Relaxed structures: NaI

In NaI, every Na atom was replaced by Li or Rb. Each began in the structure of NaI, and the atoms and the lattice relaxed within its symmetry.

RbI (Fm-3m), relaxed in PBEsol (SIESTA):
{"group": "Fm-3m", "cell": {"a": 7.21}, "sites": [["I", "4b", 0, 0, 0.5], ["Rb", "4a", 0, 0, 0]]}
